Relaxed structures: PtNiGe2

Shear strain was applied to PtNiGe2 between [010] and [001]. The strain is the decrease of the right angle between them, in hundredths of a radian. Indices refer to the conventional cell of the ordered crystal (Pmn21). Only the atoms relaxed in the strained cells.

PtNiGe2 (Pmn21), +1.8% shear strain between [010] and [001], relaxed in PBEsol (GPAW):
{"group": "Pm", "cell": {"a": 5.511, "b": 3.597, "c": 5.961, "beta": 91.03}, "sites": [["Ge", "1a", 0.4392, 0, 0.9109], ["Ge", "1a", 0.9272, 0, 0.5925], ["Ge", "1b", 0.0728, 0.5, 0.0912], ["Ge", "1b", 0.5591, 0.5, 0.4108], ["Ni", "1a", 0.2516, 0, 0.3102], ["Ni", "1b", 0.7486, 0.5, 0.8089], ["Pt", "1a", 0.7593, 0, 0.1887], ["Pt", "1b", 0.2423, 0.5, 0.6868]]}

PtNiGe2 (Pmn21), +3.6% shear strain between [010] and [001], relaxed in PBEsol (GPAW):
{"group": "Pm", "cell": {"a": 5.512, "b": 3.597, "c": 5.961, "beta": 92.06}, "sites": [["Ge", "1a", 0.4382, 0, 0.9109], ["Ge", "1a", 0.9269, 0, 0.5934], ["Ge", "1b", 0.073, 0.5, 0.0909], ["Ge", "1b", 0.5583, 0.5, 0.4106], ["Ni", "1a", 0.2519, 0, 0.3107], ["Ni", "1b", 0.7486, 0.5, 0.8083], ["Pt", "1a", 0.7602, 0, 0.1895], ["Pt", "1b", 0.2429, 0.5, 0.6857]]}

PtNiGe2 (Pmn21), +5.4% shear strain between [010] and [001], relaxed in PBEsol (GPAW):
{"group": "Pm", "cell": {"a": 5.513, "b": 3.597, "c": 5.963, "beta": 93.09}, "sites": [["Ge", "1a", 0.4369, 0, 0.9108], ["Ge", "1a", 0.9265, 0, 0.5946], ["Ge", "1b", 0.0733, 0.5, 0.0908], ["Ge", "1b", 0.5578, 0.5, 0.4104], ["Ni", "1a", 0.2524, 0, 0.3111], ["Ni", "1b", 0.7485, 0.5, 0.8078], ["Pt", "1a", 0.7612, 0, 0.1901], ["Pt", "1b", 0.2435, 0.5, 0.6843]]}
